HfCoPt2Si4 (Pm)

This crystal was built from HfCoNi2Si4 (Pm; itself made from NiSi by substitution) by replacing Ni by Pt.

The geometry is from PBEsol (VASP, 450 eV cutoff) under symmetry constraints. Values from the machine-learned potential PET-OMat-S and r2SCAN (GPAW) follow a separate relaxation.

Computing times, on virtual CPUs of a shared server
Method | k-points | One run
PBEsol (VASP) | 7×10×7 | not given
r2SCAN (GPAW) | 7×10×7 | 5.5 min on 8 CPUs
PET-OMat-S | n/a | under 1 s on 1 CPU
One run is the wall time to compute the 8-atom cell from scratch, at fixed geometry with those k-points, plus any analysis of its bands, orbitals and charges, which differs between methods.

The density of states is a broadened average over interpolated bands, and can be 20% or more from the value at the Fermi level itself. The properties listed below are for a state with no moment on Co.

data_HfCoPt2Si4
_symmetry_space_group_name_H-M 'Pm'
_symmetry_Int_Tables_number 6
_cell_length_a 5.523
_cell_length_b 3.676
_cell_length_c 5.778
_cell_angle_alpha 90
_cell_angle_beta 100.7
_cell_angle_gamma 90
loop_
_atom_site_label
_atom_site_fract_x
_atom_site_fract_y
_atom_site_fract_z
Si1 0.8906 0.5 0.2946
Si2 0.1354 0 0.5719
Si3 0.3032 0.5 0.1194
Si4 0.6607 0 0.9404
Co1 0.0437 0 0.1655
Pt1 0.4327 0.5 0.7285
Pt2 0.9445 0.5 0.7757
Hf1 0.5893 0 0.4041

Method | Formation energy (eV/atom) | Volume per atom (Å³) | Bulk modulus (GPa) | Density of states at E_F (states/eV per atom)
PBEsol | −0.629 | 14.41 | n/a | 0.43
PET-OMat-S | −0.537 | 14.87 | 135 | n/a
r2SCAN | n/a | 14.88 | n/a | 0.40

It has no band gap in PBEsol.

At 0 K, PET-OMat-S finds no imaginary vibration in a supercell of 64 atoms.